Computed properties of NbWIr2 (Pmmm)

The starting structure is a calculated one from the Alexandria database (agm005612117).

Structure relaxed by r2SCAN in our DFT code. Relaxed separately: PBEsol (our DFT code).

Computing times, on virtual CPUs of a shared AMD EPYC server
Method | k-points | One run
r2SCAN (our DFT code) | 15×11×7 | 55 s on 1 CPU
PBEsol (our DFT code) | 15×11×7 | 36 s on 1 CPU
OFR2 (VASP) | 15×11×7 | not given
SCAN (GPAW) | 15×11×7 | not given
HSE06 (our DFT code) | 12×9×6 | 48 s on 4 CPUs
RPA@r2SCAN (VASP) | n/a | not given
PBEsol+DMFT (w2dynamics) | 14×10×8 | not given
One run is the wall time to compute the 4-atom cell from scratch, at fixed geometry with those k-points, plus any analysis of its bands, orbitals and charges, which differs between methods. The RPA's time for a cell covers about twenty starts of its program, on the primitive cell and several k-meshes, which count as one run. DMFT's k-points and times are for primitive cells, which can have fewer atoms, and one run covers its bands and all the iterations of its loop.

The plasma energy is the unscreened one, from the bands' slopes on the Fermi surface, which was sampled on a fine grid of its own, and not on the k-mesh. It is not the plasmon's energy, which is shifted by transitions between bands. Among metals that have been measured, Drude fits to optical data mostly come within 10% of such values for simple and noble metals. They are up to about 40% lower for transition metals and their compounds, and lower still for strongly correlated ones. The mean over directions is a root mean square. Spin-orbit coupling can matter with Ir and W: in tests on metals with 5d elements, it lowered the plasma energy by 5% typically and 17% at most. The resistivity is only the part that phonons cause in a perfect, ordered crystal, by the Boltzmann equation with harmonic phonons and no thermal expansion. In tests, half of 74 compounds measured 1.1 to 2 times r2SCAN's value, or 1.2 to 2.1 times PBEsol's, in part from their defects. A quarter measured more, carbides often several times as much, and a few about a third less than was computed. Spin-orbit coupling is left out, and can matter with Ir or W: in tests with Ta, W, Re, Ir and Pt, leaving it out put the resistivity 4 to 36% low. The mean over directions is the inverse of the mean conductivity, and is near a polycrystal's value.

The crystal is orthorhombic (Pmmm). Its primitive cell in extended XYZ format, in Å:
4
Lattice="2.8018 0 0 0 3.9013 0 0 0 5.6134" pbc="T T T"
Nb 0 0 0
W 0 0 2.807
Ir 1.401 1.951 1.44
Ir 1.401 1.951 4.174

At 0 K, r2SCAN finds no imaginary vibration in a supercell of 120 atoms, though the machine-learned potential SevenNet-0 finds it unstable, with imaginary vibration in a supercell of 64 atoms (down to 51i cm⁻¹). The RPA's numerical error is about 5 meV per atom in a crystal with a clear gap and 15 in one without, or at times three times that, so it doesn't resolve smaller differences. In RPA@r2SCAN (VASP), at the r2SCAN geometry, this crystal's formation energy from the elements is −0.424 eV/atom.

Formation energy (eV/atom): r2SCAN gives −0.435, PBEsol gives −0.411
Volume per atom (Å³): r2SCAN gives 15.34, PBEsol gives 15.12
Resistivity from phonons at 300 K (mean over directions), in μΩ cm: r2SCAN gives 10.7, PBEsol gives 9.8
Drude plasma energy (mean over directions), in eV: r2SCAN gives 7.64, PBEsol gives 7.70

It has no band gap in r2SCAN, and the states at the Fermi level are mainly Ir d, W d and Nb d. It has none in HSE06 either. Dynamical mean-field theory (PBEsol+DMFT in w2dynamics; U = 3 eV and J = 0.48 eV on Nb d) describes the paramagnet at 600 K. Such results depend on U and J. The paramagnet is a Fermi liquid. It has a mass enhancement of 1.0 and no large unscreened d moment.